Relaxed structures: Ir2Zn11

One point defect at a time was put into Ir2Zn11: Zn vacancy (12-fold site); Ir vacancy; Zn-on-Ir antisite. The perfect cell has 26 atoms. Its lattice was held, and the atoms relaxed.

A neutral Zn vacancy (12-fold site) in Ir2Zn11 (I-43m), 26-atom cell, relaxed in PBEsol (VASP):
{"group": "R3m", "cell": {"a": 12.71, "c": 7.783}, "sites": [["Ir", "3a", 0, 0, 0.6677], ["Ir", "9b", 0.216, 0.432, 0.779], ["Zn", "9b", 0.0697, 0.1394, 0.9402], ["Zn", "9b", 0.1009, 0.5505, 0.2798], ["Zn", "9b", 0.1053, 0.5526, 0.9055], ["Zn", "9b", 0.158, 0.079, 0.4241], ["Zn", "9b", 0.2144, 0.4287, 0.4241], ["Zn", "18c", 0.0078, 0.3705, 0.6436]]}

A neutral Ir vacancy in Ir2Zn11 (I-43m), 26-atom cell, relaxed in PBEsol (VASP):
{"group": "R3m", "cell": {"a": 12.71, "c": 7.783}, "sites": [["Ir", "9b", 0.1016, 0.5508, 0.5555], ["Zn", "3a", 0, 0, 0.8048], ["Zn", "9b", 0.0821, 0.1643, 0.555], ["Zn", "9b", 0.0994, 0.5497, 0.9097], ["Zn", "9b", 0.1461, 0.073, 0.0747], ["Zn", "9b", 0.2182, 0.4365, 0.4139], ["Zn", "9b", 0.2186, 0.4372, 0.055], ["Zn", "18c", 0.0383, 0.3423, 0.6929]]}

A neutral Zn-on-Ir antisite in Ir2Zn11 (I-43m), 26-atom cell, relaxed in PBEsol (VASP):
{"group": "R3m", "cell": {"a": 12.71, "c": 7.783}, "sites": [["Ir", "9b", 0.1009, 0.5504, 0.5526], ["Zn", "3a", 0, 0, 0.3507], ["Zn", "3a", 0, 0, 0.7938], ["Zn", "9b", 0.0923, 0.1845, 0.5583], ["Zn", "9b", 0.0961, 0.548, 0.9042], ["Zn", "9b", 0.147, 0.0735, 0.069], ["Zn", "9b", 0.2173, 0.4347, 0.4179], ["Zn", "9b", 0.2174, 0.4349, 0.0565], ["Zn", "18c", 0.035, 0.3433, 0.6966]]}
